Relaxed structures: Th2SbN2

In strained Th2SbN2, one Sb atom in 5 was replaced by In, Sn or Bi. All runs used one cell of 25 atoms, in which the atoms and the lattice normal to the strained plane relaxed.

Th2SbN2 (I4/mmm), under -2% of biaxial strain in the (001) plane, relaxed in PBEsol:
{"group": "I4/mmm", "cell": {"a": 3.93, "c": 13.873}, "sites": [["N", "4d", 0, 0.5, 0.25], ["Sb", "2a", 0, 0, 0], ["Th", "4e", 0, 0, 0.3359]]}

In substituting for Sb in Th2SbN2 (I4/mmm), under -2% of biaxial strain in the (001) plane, 1 in 5, relaxed in PBEsol:
{"group": "I4/m", "cell": {"a": 8.788, "c": 13.748}, "sites": [["In", "2a", 0, 0, 0], ["N", "4d", 0, 0.5, 0.25], ["N", "16i", 0.0992, 0.7997, 0.2476], ["Sb", "8h", 0.1125, 0.3047, 0.5], ["Th", "4e", 0, 0, 0.335], ["Th", "16i", 0.103, 0.3035, 0.1628]]}

Sn substituting for Sb in Th2SbN2 (I4/mmm), under -2% of biaxial strain in the (001) plane, 1 in 5, relaxed in PBEsol:
{"group": "I4/m", "cell": {"a": 8.788, "c": 13.989}, "sites": [["N", "4d", 0, 0.5, 0.25], ["N", "16i", 0.0998, 0.8004, 0.2516], ["Sb", "8h", 0.1117, 0.3084, 0.5], ["Sn", "2a", 0, 0, 0], ["Th", "4e", 0, 0, 0.3368], ["Th", "16i", 0.0997, 0.2995, 0.1653]]}

Bi substituting for Sb in Th2SbN2 (I4/mmm), under -2% of biaxial strain in the (001) plane, 1 in 5, relaxed in PBEsol:
{"group": "I4/m", "cell": {"a": 8.788, "c": 13.937}, "sites": [["Bi", "2a", 0, 0, 0], ["N", "4d", 0, 0.5, 0.25], ["N", "16i", 0.0998, 0.8, 0.2497], ["Sb", "8h", 0.104, 0.3004, 0.5], ["Th", "4e", 0, 0, 0.3355], ["Th", "16i", 0.1006, 0.3008, 0.1645]]}
